Relaxed structures: Zr2N2S

Biaxial strain was applied to Zr2N2S in the (0001) plane. Positive strain is tensile. The atoms and the rest of the lattice relaxed, so that the only stress is the imposed one.

Zr2N2S (P-3m1), -1.5% biaxial strain in the (0001) plane, relaxed in PBEsol (Quantum ESPRESSO):
{"group": "P-3m1", "cell": {"a": 3.538, "c": 6.443}, "sites": [["N", "2d", "1/3", "2/3", 0.3659], ["S", "1a", 0, 0, 0], ["Zr", "2d", "1/3", "2/3", 0.7064]]}

Zr2N2S (P-3m1), -1.5% biaxial strain in the (0001) plane, relaxed in r2SCAN (VASP):
{"group": "P-3m1", "cell": {"a": 3.565, "c": 6.512}, "sites": [["N", "2d", "1/3", "2/3", 0.3664], ["S", "1a", 0, 0, 0], ["Zr", "2d", "1/3", "2/3", 0.7055]]}

Zr2N2S (P-3m1), +1.5% biaxial strain in the (0001) plane, relaxed in PBEsol (Quantum ESPRESSO):
{"group": "P-3m1", "cell": {"a": 3.646, "c": 6.293}, "sites": [["N", "2d", "1/3", "2/3", 0.364], ["S", "1a", 0, 0, 0], ["Zr", "2d", "1/3", "2/3", 0.704]]}

Zr2N2S (P-3m1), +1.5% biaxial strain in the (0001) plane, relaxed in r2SCAN (VASP):
{"group": "P-3m1", "cell": {"a": 3.673, "c": 6.366}, "sites": [["N", "2d", "1/3", "2/3", 0.3653], ["S", "1a", 0, 0, 0], ["Zr", "2d", "1/3", "2/3", 0.7031]]}

Zr2N2S (P-3m1), +3% biaxial strain in the (0001) plane, relaxed in PBEsol (Quantum ESPRESSO):
{"group": "P-3m1", "cell": {"a": 3.7, "c": 6.219}, "sites": [["N", "2d", "1/3", "2/3", 0.3633], ["S", "1a", 0, 0, 0], ["Zr", "2d", "1/3", "2/3", 0.7033]]}

Zr2N2S (P-3m1), +3% biaxial strain in the (0001) plane, relaxed in r2SCAN (VASP):
{"group": "P-3m1", "cell": {"a": 3.728, "c": 6.294}, "sites": [["N", "2d", "1/3", "2/3", 0.3648], ["S", "1a", 0, 0, 0], ["Zr", "2d", "1/3", "2/3", 0.7022]]}

Zr2N2S (P-3m1), +3% biaxial strain in the (0001) plane, other dimensions held, relaxed in PBEsol (Quantum ESPRESSO):
{"group": "P-3m1", "cell": {"a": 3.7, "c": 6.367}, "sites": [["N", "2d", "1/3", "2/3", 0.3653], ["S", "1a", 0, 0, 0], ["Zr", "2d", "1/3", "2/3", 0.7012]]}

Zr2N2S (P-3m1), +3% biaxial strain in the (0001) plane, other dimensions held, relaxed in r2SCAN (VASP):
{"group": "P-3m1", "cell": {"a": 3.728, "c": 6.438}, "sites": [["N", "2d", "1/3", "2/3", 0.3667], ["S", "1a", 0, 0, 0], ["Zr", "2d", "1/3", "2/3", 0.7003]]}
